Relaxed structures: CoNiCu3

Hydrostatic pressure was applied to CoNiCu3. The atoms and the lattice relaxed at each pressure.

CoNiCu3 (Imm2), spin-polarized, relaxed in PBEsol (VASP):
{"group": "Imm2", "cell": {"a": 2.456, "b": 3.605, "c": 12.367}, "sites": [["Co", "2a", 0, 0, 0.3978], ["Cu", "2a", 0, 0, 0.601], ["Cu", "2a", 0, 0, 0.7997], ["Cu", "2a", 0, 0, 0.9993], ["Ni", "2a", 0, 0, 0.2022]]}

CoNiCu3 (Imm2), at 5 GPa, spin-polarized, relaxed in PBEsol (VASP):
{"group": "Imm2", "cell": {"a": 2.437, "b": 3.572, "c": 12.268}, "sites": [["Co", "2a", 0, 0, 0.398], ["Cu", "2a", 0, 0, 0.601], ["Cu", "2a", 0, 0, 0.7997], ["Cu", "2a", 0, 0, 0.9994], ["Ni", "2a", 0, 0, 0.202]]}

CoNiCu3 (Imm2), at 10 GPa, spin-polarized, relaxed in PBEsol (VASP):
{"group": "Imm2", "cell": {"a": 2.42, "b": 3.543, "c": 12.179}, "sites": [["Co", "2a", 0, 0, 0.3981], ["Cu", "2a", 0, 0, 0.6009], ["Cu", "2a", 0, 0, 0.7997], ["Cu", "2a", 0, 0, 0.9994], ["Ni", "2a", 0, 0, 0.2018]]}

CoNiCu3 (Imm2), at 20 GPa, spin-polarized, relaxed in PBEsol (VASP):
{"group": "Imm2", "cell": {"a": 2.391, "b": 3.494, "c": 12.027}, "sites": [["Co", "2a", 0, 0, 0.3984], ["Cu", "2a", 0, 0, 0.6008], ["Cu", "2a", 0, 0, 0.7997], ["Cu", "2a", 0, 0, 0.9995], ["Ni", "2a", 0, 0, 0.2016]]}
